Relaxed structures: CuS

In CuS, one Cu atom in 16 was replaced by Li, Al or Ag. All runs used one cell of 32 atoms, in which the atoms and the lattice relaxed.

Li substituting for Cu in CuS (P42/mmc), 1 in 16, relaxed in PBEsol (VASP):
{"group": "Fmmm", "cell": {"a": 11.863, "b": 13.711, "c": 13.875}, "sites": [["Cu", "4b", 0, 0, 0.5], ["Cu", "8c", 0, 0.25, 0.25], ["Cu", "8h", 0, 0.2451, 0.5], ["Cu", "8i", 0, 0, 0.2518], ["Cu", "32p", 0.248, 0.1255, 0.3706], ["Li", "4a", 0, 0, 0], ["S", "16n", 0.1225, 0, 0.3783], ["S", "16n", 0.132, 0, 0.1359], ["S", "32p", 0.1245, 0.2496, 0.1254]]}

Al substituting for Cu in CuS (P42/mmc), 1 in 16, relaxed in PBEsol (VASP):
{"group": "Fmmm", "cell": {"a": 11.986, "b": 13.686, "c": 13.748}, "sites": [["Al", "4a", 0, 0, 0], ["Cu", "4b", 0, 0, 0.5], ["Cu", "8c", 0, 0.25, 0.25], ["Cu", "8h", 0, 0.2473, 0], ["Cu", "8i", 0, 0, 0.2473], ["Cu", "32p", 0.2466, 0.1227, 0.3742], ["S", "16o", 0.1225, 0.1241, 0.5], ["S", "16o", 0.1288, 0.1264, 0], ["S", "32p", 0.1248, 0.1248, 0.2478]]}

Ag substituting for Cu in CuS (P42/mmc), 1 in 16, relaxed in PBEsol (VASP):
{"group": "Fmmm", "cell": {"a": 11.913, "b": 13.698, "c": 13.892}, "sites": [["Ag", "4a", 0, 0, 0], ["Cu", "4b", 0, 0, 0.5], ["Cu", "8c", 0, 0.25, 0.25], ["Cu", "8h", 0, 0.2495, 0], ["Cu", "8i", 0, 0, 0.2554], ["Cu", "32p", 0.2482, 0.1259, 0.3714], ["S", "16n", 0.1244, 0, 0.3785], ["S", "16n", 0.1302, 0, 0.137], ["S", "32p", 0.1242, 0.2492, 0.1253]]}
